Computed properties of YSc3GaN5 (Cm)

This crystal was built from YSc3InN5 (Cm; itself made from ScN by substitution) by replacing In by Ga.

VASP relaxed the cell in PBEsol, with PBE PAW potentials (N, Sc_sv, Ga_d, Y_sv), a 520 eV cutoff, Gaussian smearing of 0.02 eV. That geometry also served for rSCAN (VASP). A copy was also relaxed with the machine-learned potential PET-OMat-S.

Computing times, on virtual CPUs of a shared server
Method | k-points | One run
PBEsol (VASP) | 7×7×7 | 2.5 min on 4 CPUs
rSCAN (VASP) | 7×7×7 | 6.1 min on 6 CPUs
PET-OMat-S | n/a | under 1 s on 1 CPU
One run is the wall time to compute the 10-atom cell from scratch, at fixed geometry with those k-points, plus any analysis of its bands, orbitals and charges, which differs between methods.

The crystal is monoclinic (Cm). Its primitive cell in JSON:
{"lattice_angstrom": [[0.0, 0.0, -3.1869], [-3.7733, -3.7036, 1.5935], [-5.9662, 3.7778, 1.5935]], "species": ["N", "N", "N", "N", "N", "Sc", "Sc", "Sc", "Y", "Ga"], "fractional": [[0.1967, 0.0855, 0.308], [0.9976, 0.5071, 0.488], [0.8204, 0.9301, 0.7108], [0.6023, 0.2908, 0.9138], [0.4029, 0.6951, 0.1106], [0.0023, 0.9997, 0.0049], [0.7968, 0.3913, 0.2022], [0.3967, 0.1998, 0.5935], [0.2001, 0.608, 0.7921], [0.5843, 0.7926, 0.3759]]}

At 0 K, PET-OMat-S finds no imaginary vibration in a supercell of 80 atoms.

Property | Method and value
Band gap (eV) | PBEsol gives 0.38, rSCAN gives 0.87
Formation energy (eV/atom) | PBEsol gives −1.588, PET-OMat-S gives −1.481
Volume per atom (Å³) | PBEsol gives 11.58, PET-OMat-S gives 11.96
Bulk modulus (GPa) | PET-OMat-S gives 171
Harmonic-mean electron mass (m_e) | PBEsol gives 0.269
Harmonic-mean hole mass (m_e) | PBEsol gives 0.50

In PBEsol the gap is indirect; the valence edge is mainly N p; the conduction edge is mainly Sc d and Y d.